Relaxed structures: Hf6PtBi

In Hf6PtBi, one Pt atom in 4 was replaced by Fe, Zn or Pd. All runs used one cell of 32 atoms, in which the atoms and the lattice relaxed.

Hf6PtBi (Pm-3), relaxed in r2SCAN+rVV10:
{"group": "Pm-3", "cell": {"a": 5.479}, "sites": [["Bi", "1b", 0.5, 0.5, 0.5], ["Hf", "6f", 0, 0.5, 0.2419], ["Pt", "1a", 0, 0, 0]]}

Hf6PtBi (Pm-3), relaxed in HSE06:
{"group": "Pm-3", "cell": {"a": 5.516}, "sites": [["Bi", "1b", 0.5, 0.5, 0.5], ["Hf", "6f", 0, 0.5, 0.2418], ["Pt", "1a", 0, 0, 0]]}

Hf6PtBi (Pm-3), relaxed in HSE12:
{"group": "Pm-3", "cell": {"a": 5.516}, "sites": [["Bi", "1b", 0.5, 0.5, 0.5], ["Hf", "6f", 0, 0.5, 0.2416], ["Pt", "1a", 0, 0, 0]]}

Fe substituting for Pt in Hf6PtBi (Pm-3), 1 in 4, spin-polarized, relaxed in r2SCAN:
{"group": "Im-3", "cell": {"a": 11.017}, "sites": [["Bi", "8c", 0.25, 0.25, 0.25], ["Fe", "2a", 0, 0, 0], ["Hf", "24g", 0, 0.249, 0.1213], ["Hf", "24g", 0, 0.2514, 0.3798], ["Pt", "6b", 0, 0, 0.5]]}

Fe substituting for Pt in Hf6PtBi (Pm-3), 1 in 4, spin-polarized, relaxed in PBEsol:
{"group": "Im-3", "cell": {"a": 10.901}, "sites": [["Bi", "8c", 0.25, 0.25, 0.25], ["Fe", "2a", 0, 0, 0], ["Hf", "24g", 0, 0.2465, 0.1213], ["Hf", "24g", 0, 0.2516, 0.3794], ["Pt", "6b", 0, 0, 0.5]]}

Fe substituting for Pt in Hf6PtBi (Pm-3), 1 in 4, spin-polarized, relaxed in r2SCAN+rVV10:
{"group": "Im-3", "cell": {"a": 10.97}, "sites": [["Bi", "8c", 0.25, 0.25, 0.25], ["Fe", "2a", 0, 0, 0], ["Hf", "24g", 0, 0.249, 0.1213], ["Hf", "24g", 0, 0.2514, 0.3798], ["Pt", "6b", 0, 0, 0.5]]}

Zn substituting for Pt in Hf6PtBi (Pm-3), 1 in 4, relaxed in r2SCAN:
{"group": "Im-3", "cell": {"a": 11.02}, "sites": [["Bi", "8c", 0.25, 0.25, 0.25], ["Hf", "24g", 0, 0.2503, 0.3786], ["Hf", "24g", 0, 0.2544, 0.1214], ["Pt", "6b", 0, 0, 0.5], ["Zn", "2a", 0, 0, 0]]}

Zn substituting for Pt in Hf6PtBi (Pm-3), 1 in 4, relaxed in PBEsol:
{"group": "Im-3", "cell": {"a": 10.927}, "sites": [["Bi", "8c", 0.25, 0.25, 0.25], ["Hf", "24g", 0, 0.2504, 0.3784], ["Hf", "24g", 0, 0.2544, 0.1215], ["Pt", "6b", 0, 0, 0.5], ["Zn", "2a", 0, 0, 0]]}

Zn substituting for Pt in Hf6PtBi (Pm-3), 1 in 4, relaxed in r2SCAN+rVV10:
{"group": "Im-3", "cell": {"a": 10.975}, "sites": [["Bi", "8c", 0.25, 0.25, 0.25], ["Hf", "24g", 0, 0.2503, 0.3786], ["Hf", "24g", 0, 0.2542, 0.1213], ["Pt", "6b", 0, 0, 0.5], ["Zn", "2a", 0, 0, 0]]}

Pd substituting for Pt in Hf6PtBi (Pm-3), 1 in 4, relaxed in r2SCAN:
{"group": "Im-3", "cell": {"a": 11.013}, "sites": [["Bi", "8c", 0.25, 0.25, 0.25], ["Hf", "24g", 0, 0.2503, 0.3788], ["Hf", "24g", 0, 0.2517, 0.1211], ["Pd", "2a", 0, 0, 0], ["Pt", "6b", 0, 0, 0.5]]}

Pd substituting for Pt in Hf6PtBi (Pm-3), 1 in 4, relaxed in PBEsol:
{"group": "Im-3", "cell": {"a": 10.916}, "sites": [["Bi", "8c", 0.25, 0.25, 0.25], ["Hf", "24g", 0, 0.2503, 0.3787], ["Hf", "24g", 0, 0.2516, 0.1213], ["Pd", "2a", 0, 0, 0], ["Pt", "6b", 0, 0, 0.5]]}

Pd substituting for Pt in Hf6PtBi (Pm-3), 1 in 4, relaxed in r2SCAN+rVV10:
{"group": "Im-3", "cell": {"a": 10.968}, "sites": [["Bi", "8c", 0.25, 0.25, 0.25], ["Hf", "24g", 0, 0.2502, 0.3789], ["Hf", "24g", 0, 0.2516, 0.1211], ["Pd", "2a", 0, 0, 0], ["Pt", "6b", 0, 0, 0.5]]}

Pd substituting for Pt in Hf6PtBi (Pm-3), 1 in 4, relaxed in HSE06:
{"group": "Im-3", "cell": {"a": 11.044}, "sites": [["Bi", "8c", 0.25, 0.25, 0.25], ["Hf", "24g", 0, 0.2502, 0.3788], ["Hf", "24g", 0, 0.2522, 0.1209], ["Pd", "2a", 0, 0, 0], ["Pt", "6b", 0, 0, 0.5]]}

Pd substituting for Pt in Hf6PtBi (Pm-3), 1 in 4, relaxed in HSE12:
{"group": "Im-3", "cell": {"a": 11.044}, "sites": [["Bi", "8c", 0.25, 0.25, 0.25], ["Hf", "24g", 0, 0.2503, 0.3788], ["Hf", "24g", 0, 0.2523, 0.1207], ["Pd", "2a", 0, 0, 0], ["Pt", "6b", 0, 0, 0.5]]}
